CsRbOsO4 (I-4)

The starting structure is a calculated one from the Alexandria database (agm005050259).

How was it computed?
r2SCAN: meta-GGA DFT (our DFT code), gave the structure
HSE06: hybrid DFT (our DFT code), relaxed for itself
PBEsol: plane-wave DFT (our DFT code), relaxed for itself

Computing times, on virtual CPUs of a shared Intel Xeon server
Method | k-points | One run
r2SCAN (our DFT code) | 5×5×5 | 76 s on 1 CPU
PBEsol (our DFT code) | 5×5×5 | 54 s on 1 CPU
r2SCAN+D3(BJ)-ATM (our DFT code) | 5×5×5 | 3.1 min on 1 CPU
SCAN+rVV10 (VASP) | 5×5×5 | not given
HSE06 (our DFT code) | 3×3×3 | 54 s on 1 CPU
HISS+SOC (our DFT code) | 3×3×3 | 3.8 min on 4 CPUs
One run is the wall time to compute the 7-atom cell from scratch, at fixed geometry with those k-points, plus any analysis of its bands, orbitals and charges, which differs between methods. Semilocal runs correct the energies, forces and stresses of HSE06 (our DFT code) and HISS+SOC (our DFT code) for a coarse k-mesh, and a single run's time leaves them out.

Spin-orbit coupling is left out of the properties listed below, though the crystal holds Os. The HSE06 k-mesh is coarse, which can put its gap about 0.05 eV off.

Where are the atoms?
The crystal is tetragonal (I-4). Its primitive cell in JSON:
{"lattice_angstrom": [[-3.3532, 3.3532, 4.1832], [3.3532, -3.3532, 4.1832], [3.3532, 3.3532, -4.1832]], "species": ["O", "O", "O", "O", "Rb", "Cs", "Os"], "fractional": [[0.9949, 0.5213, 0.1442], [0.1493, 0.0051, 0.5264], [0.3771, 0.8507, 0.8558], [0.4787, 0.6229, 0.4736], [0.5, 0.5, 0.0], [0.0, 0.0, 0.0], [0.25, 0.75, 0.5]]}

What does the calculation predict?
Property | Method and value
Band gap (eV) | r2SCAN gives 1.72, HSE06 gives 2.64, PBEsol gives 1.40
Formation energy (eV/atom) | r2SCAN gives −1.490, HSE06 gives −1.322, PBEsol gives −1.398
Volume per atom (Å³) | r2SCAN gives 26.88, HSE06 gives 27.77, PBEsol gives 26.32
Mean static permittivity | r2SCAN gives 4.8, PBEsol gives 5.2

In r2SCAN the gap is indirect; the valence edge is mainly O p and Os d; the conduction edge is mainly Os d and O p.

What is known of its stability?
At 0 K, r2SCAN finds no imaginary vibration at the zone centre, though the machine-learned potential MACE-MPA-0 finds it unstable, with imaginary vibration in a supercell of 56 atoms (down to 33i cm⁻¹).